Relaxed structures: Sc3InC

In Sc3InC, one C atom in 7 was replaced by B or P. All runs used one cell of 35 atoms, in which the atoms and the lattice relaxed.

Sc3InC (R-3m), relaxed in HSE06:
{"group": "R-3m", "cell": {"a": 6.417, "c": 7.86}, "sites": [["C", "3b", 0, 0, 0.5], ["In", "3a", 0, 0, 0], ["Sc", "9e", 0, 0.5, 0]]}

B substituting for C in Sc3InC (R-3m), 1 in 7, relaxed in r2SCAN:
{"group": "R-3", "cell": {"a": 17.071, "c": 7.9}, "sites": [["B", "3a", 0, 0, 0], ["C", "18f", 0.0481, 0.8088, 0.6648], ["In", "3b", 0, 0, 0.5], ["In", "18f", 0.0477, 0.8095, 0.1666], ["Sc", "9d", 0, 0.5, 0.5], ["Sc", "18f", 0.0238, 0.4045, 0.8341], ["Sc", "18f", 0.0242, 0.9033, 0.8308], ["Sc", "18f", 0.0715, 0.2148, 0.5]]}

B substituting for C in Sc3InC (R-3m), 1 in 7, relaxed in PBEsol:
{"group": "R-3", "cell": {"a": 16.916, "c": 7.829}, "sites": [["B", "3a", 0, 0, 0], ["C", "18f", 0.0481, 0.8088, 0.6648], ["In", "3b", 0, 0, 0.5], ["In", "18f", 0.0477, 0.8095, 0.1665], ["Sc", "9d", 0, 0.5, 0.5], ["Sc", "18f", 0.0238, 0.4045, 0.8341], ["Sc", "18f", 0.0243, 0.9031, 0.8306], ["Sc", "18f", 0.0715, 0.2148, 0.5]]}

B substituting for C in Sc3InC (R-3m), 1 in 7, relaxed in HSE06:
{"group": "R-3", "cell": {"a": 17.054, "c": 7.893}, "sites": [["B", "3a", 0, 0, 0], ["C", "18f", 0.0481, 0.8088, 0.6648], ["In", "3b", 0, 0, 0.5], ["In", "18f", 0.0477, 0.8094, 0.1666], ["Sc", "9d", 0, 0.5, 0.5], ["Sc", "18f", 0.0238, 0.4045, 0.8341], ["Sc", "18f", 0.0242, 0.9035, 0.8309], ["Sc", "18f", 0.0714, 0.2147, 0.5]]}

P substituting for C in Sc3InC (R-3m), 1 in 7, relaxed in r2SCAN:
{"group": "R-3", "cell": {"a": 17.179, "c": 7.952}, "sites": [["C", "18f", 0.0486, 0.8077, 0.6619], ["In", "3b", 0, 0, 0.5], ["In", "18f", 0.0475, 0.8101, 0.1658], ["P", "3a", 0, 0, 0], ["Sc", "9d", 0, 0.5, 0.5], ["Sc", "18f", 0.0236, 0.4036, 0.8362], ["Sc", "18f", 0.0255, 0.898, 0.8207], ["Sc", "18f", 0.0721, 0.2164, 0.5]]}

P substituting for C in Sc3InC (R-3m), 1 in 7, relaxed in PBEsol:
{"group": "R-3", "cell": {"a": 17.022, "c": 7.88}, "sites": [["C", "18f", 0.0487, 0.8075, 0.6615], ["In", "3b", 0, 0, 0.5], ["In", "18f", 0.0475, 0.8102, 0.1656], ["P", "3a", 0, 0, 0], ["Sc", "9d", 0, 0.5, 0.5], ["Sc", "18f", 0.0237, 0.4037, 0.8366], ["Sc", "18f", 0.0255, 0.898, 0.8207], ["Sc", "18f", 0.0721, 0.2164, 0.5]]}

P substituting for C in Sc3InC (R-3m), 1 in 7, relaxed in HSE06:
{"group": "R-3", "cell": {"a": 17.159, "c": 7.943}, "sites": [["C", "18f", 0.0486, 0.8077, 0.6619], ["In", "3b", 0, 0, 0.5], ["In", "18f", 0.0475, 0.8101, 0.1658], ["P", "3a", 0, 0, 0], ["Sc", "9d", 0, 0.5, 0.5], ["Sc", "18f", 0.0236, 0.4036, 0.8363], ["Sc", "18f", 0.0256, 0.898, 0.8206], ["Sc", "18f", 0.0721, 0.2164, 0.5]]}
